Computed properties of Be3CdZn2S6 (P3m1)

This crystal was modelled from Be3CdZn2Te6 (P3m1; itself made from ZnTe by substitution) by replacing Te by S.

Method
We optimised the atoms and lattice with plane-wave r2SCAN in our DFT code, keeping the symmetry. We then ran G0W0@HSE06 (VASP) on the result.

Computing times, on virtual CPUs of a shared AMD EPYC server
Method | k-points | One run
r2SCAN (our DFT code) | 9×9×2 | 68 s on 1 CPU
HSE06 (our DFT code) | 5×5×1 | 55 s on 1 CPU
G0W0@HSE06 (VASP) | 4×4×1 | not given
evGW0@PBEsol (VASP) | 4×4×1 | not given
G0W0+BSE (VASP) | 10×10×2 | not given
One run is the wall time to compute the 12-atom cell from scratch, at fixed geometry with those k-points, plus any analysis of its bands, orbitals and charges, which differs between methods. The time of a method with +BSE in its name includes its semilocal bands and screening, but not the run whose gap it borrows.

The G0W0@HSE06 gap is rough, as its basis and k-mesh aren't fully converged. The formation energy's elemental references include the S8 molecule. For the thermal conductivity, force constants were fitted to randomly displaced supercells, with k-meshes of their own, for the phonons' Boltzmann equation with three-phonon, four-phonon and isotope scattering. The crystal is perfect, ordered and at its 0 K volume, and conduction and scattering by electrons are left out. With r2SCAN or PBEsol, half of about 90 measured crystals came within a fifth and nine in ten within a factor of 2, not counting the softest and most anharmonic, for which no value is given. A random alloy can conduct several times less than an ordered one, and tens of times less if its masses differ widely. A learned potential lacks long-range dipole forces, and is typically 10 to 25% from DFT.

Structure
data_Be3CdZn2S6
_symmetry_space_group_name_H-M 'P3m1'
_symmetry_Int_Tables_number 156
_cell_length_a 3.657
_cell_length_b 3.657
_cell_length_c 18.443
_cell_angle_alpha 90
_cell_angle_beta 90
_cell_angle_gamma 120
loop_
_atom_site_label
_atom_site_fract_x
_atom_site_fract_y
_atom_site_fract_z
Be1 0 0 0.0187
Be2 0.3333 0.6667 0.1688
Be3 0.3333 0.6667 0.4922
Zn1 0 0 0.3311
Zn2 0 0 0.654
Cd1 0.3333 0.6667 0.847
S1 0 0 0.1327
S2 0.3333 0.6667 0.2822
S3 0 0 0.4565
S4 0.3333 0.6667 0.6057
S5 0 0 0.7782
S6 0.3333 0.6667 0.9828

Properties
Method | Band gap (eV) | Formation energy (eV/atom) | Volume per atom (Å³) | Mean lattice thermal conductivity at 300 K (W/(m K))
r2SCAN | 2.42 | −0.997 | 17.80 | 10.37
G0W0@HSE06 | 3.48 | n/a | n/a | n/a

In r2SCAN the gap is direct; the valence edge is mainly S p. The self-consistent evGW0@PBEsol in the program VASP gives a band gap of 3.18 eV. Excitons were added by the Bethe-Salpeter equation (G0W0+BSE, in VASP), on r2SCAN bands moved rigidly to the gap of G0W0@HSE06. In tests, such excitons' binding energies lay 10 to 90% above those of published calculations. The ions are held still. In a polar crystal their screening weakens the real binding, at times severalfold if it is well under 1 eV. The equation's k-mesh and limited bands can put its refractive index 5% off, or 10% near the absorption edge. Too narrow a borrowed gap puts the excitons too low by as much, and an index too high. In G0W0+BSE, the lowest direct exciton's binding energy is 0.34 eV, the lowest bright exciton's energy is 3.14 eV and the mean refractive index at 589 nm is 2.38. The binding energy counts from the smallest direct gap, and that exciton is bright.

Stability
At 0 K, r2SCAN finds no imaginary vibration at the zone centre.